Relaxed structures: Li2FeBr4

One point defect at a time was put into Li2FeBr4: Li vacancy; Br vacancy (4-fold site). The perfect cell has 28 atoms. Its lattice was held, and the atoms relaxed.

Li2FeBr4 (Cmmm), spin-polarized, relaxed in r2SCAN:
{"group": "Cmmm", "cell": {"a": 7.819, "b": 10.773, "c": 3.868}, "sites": [["Br", "4g", 0.2328, 0.5, 0], ["Br", "4j", 0, 0.2582, 0.5], ["Fe", "2c", 0, 0.5, 0.5], ["Li", "4e", 0.25, 0.25, 0]]}

Li2FeBr4 (Cmmm), spin-polarized, relaxed in r2SCAN+rVV10:
{"group": "Cmmm", "cell": {"a": 7.706, "b": 10.675, "c": 3.836}, "sites": [["Br", "4g", 0.2365, 0.5, 0], ["Br", "4j", 0, 0.2567, 0.5], ["Fe", "2c", 0, 0.5, 0.5], ["Li", "4e", 0.25, 0.25, 0]]}

A neutral Li vacancy in Li2FeBr4 (Cmmm), 28-atom cell, spin-polarized, relaxed in r2SCAN:
{"group": "C2/m", "cell": {"a": 13.312, "b": 15.472, "c": 7.819, "beta": 125.97}, "sites": [["Br", "4i", 0.2465, 0, 0.729], ["Br", "4i", 0.2491, 0, 0.262], ["Br", "8j", 0.0117, 0.1253, 0.2597], ["Br", "8j", 0.0122, 0.3743, 0.2676], ["Br", "8j", 0.2485, 0.2509, 0.2693], ["Fe", "8j", 0.2471, 0.3796, 0.4939], ["Li", "2a", 0, 0, 0], ["Li", "2c", 0, 0, 0.5], ["Li", "2d", 0, 0.5, 0.5], ["Li", "4g", 0, 0.2571, 0], ["Li", "4h", 0, 0.2552, 0.5]]}

A neutral Li vacancy in Li2FeBr4 (Cmmm), 28-atom cell, spin-polarized, relaxed in PBEsol:
{"group": "C2/m", "cell": {"a": 13.24, "b": 14.89, "c": 7.698, "beta": 125.55}, "sites": [["Br", "4i", 0.2471, 0, 0.7394], ["Br", "4i", 0.2493, 0, 0.2543], ["Br", "8j", 0.013, 0.3765, 0.267], ["Br", "8j", 0.0136, 0.1243, 0.2619], ["Br", "8j", 0.2486, 0.2507, 0.2707], ["Fe", "8j", 0.2455, 0.3847, 0.4925], ["Li", "2a", 0, 0, 0], ["Li", "2c", 0, 0, 0.5], ["Li", "2d", 0, 0.5, 0.5], ["Li", "4g", 0, 0.2556, 0], ["Li", "4h", 0, 0.2543, 0.5]]}

A neutral Li vacancy in Li2FeBr4 (Cmmm), 28-atom cell, spin-polarized, relaxed in r2SCAN+rVV10:
{"group": "C2/m", "cell": {"a": 13.166, "b": 15.345, "c": 7.706, "beta": 125.82}, "sites": [["Br", "4i", 0.2478, 0.5, 0.2601], ["Br", "4i", 0.2494, 0.5, 0.7395], ["Br", "8j", 0.0097, 0.1251, 0.2563], ["Br", "8j", 0.0102, 0.3749, 0.2617], ["Br", "8j", 0.2489, 0.2496, 0.7315], ["Fe", "8j", 0.2463, 0.1201, 0.5004], ["Li", "2a", 0, 0, 0], ["Li", "2b", 0, 0.5, 0], ["Li", "2d", 0, 0.5, 0.5], ["Li", "4g", 0, 0.2449, 0], ["Li", "4h", 0, 0.2441, 0.5]]}

A neutral Br vacancy (4-fold site) in Li2FeBr4 (Cmmm), 28-atom cell, spin-polarized, relaxed in r2SCAN (doubtful: the run may have ended in a false, metastable or unconverged electronic or spin state):
{"group": "Imm2", "cell": {"a": 10.773, "b": 15.472, "c": 7.819}, "sites": [["Br", "2a", 0, 0, 0.2819], ["Br", "2b", 0, 0.5, 0.2675], ["Br", "2b", 0, 0.5, 0.7328], ["Br", "4d", 0, 0.2541, 0.7326], ["Br", "4d", 0, 0.2622, 0.2514], ["Br", "8e", 0.2335, 0.1225, 0.511], ["Br", "8e", 0.249, 0.3753, 0.5015], ["Fe", "4d", 0, 0.1417, 0.468], ["Fe", "4d", 0, 0.3731, 0.5016], ["Li", "4c", 0.2338, 0.5, 0.2588], ["Li", "4c", 0.2497, 0, 0.2476], ["Li", "8e", 0.2463, 0.2487, 0.753]]}

A neutral Br vacancy (4-fold site) in Li2FeBr4 (Cmmm), 28-atom cell, spin-polarized, relaxed in PBEsol:
{"group": "Imm2", "cell": {"a": 10.772, "b": 14.89, "c": 7.698}, "sites": [["Br", "2a", 0, 0, 0.7143], ["Br", "2b", 0, 0.5, 0.2788], ["Br", "2b", 0, 0.5, 0.7327], ["Br", "4d", 0, 0.2558, 0.2395], ["Br", "4d", 0, 0.2617, 0.7781], ["Br", "8e", 0.2247, 0.1271, 0.4884], ["Br", "8e", 0.2414, 0.3728, 0.5006], ["Fe", "4d", 0, 0.1734, 0.5172], ["Fe", "4d", 0, 0.3541, 0.5054], ["Li", "4c", 0.2297, 0.5, 0.7448], ["Li", "4c", 0.2435, 0, 0.7509], ["Li", "8e", 0.2485, 0.252, 0.2454]]}

A neutral Br vacancy (4-fold site) in Li2FeBr4 (Cmmm), 28-atom cell, spin-polarized, relaxed in r2SCAN+rVV10 (doubtful: the run may have ended in a false, metastable or unconverged electronic or spin state):
{"group": "Imm2", "cell": {"a": 10.675, "b": 15.345, "c": 7.706}, "sites": [["Br", "2a", 0, 0, 0.7094], ["Br", "2b", 0, 0.5, 0.2667], ["Br", "2b", 0, 0.5, 0.7338], ["Br", "4d", 0, 0.2507, 0.2596], ["Br", "4d", 0, 0.2596, 0.7607], ["Br", "8e", 0.2372, 0.1248, 0.4903], ["Br", "8e", 0.2486, 0.3752, 0.4989], ["Fe", "4d", 0, 0.149, 0.5275], ["Fe", "4d", 0, 0.3709, 0.5007], ["Li", "4c", 0.2334, 0.5, 0.7469], ["Li", "4c", 0.2487, 0.5, 0.2464], ["Li", "8e", 0.2477, 0.25, 0.2463]]}
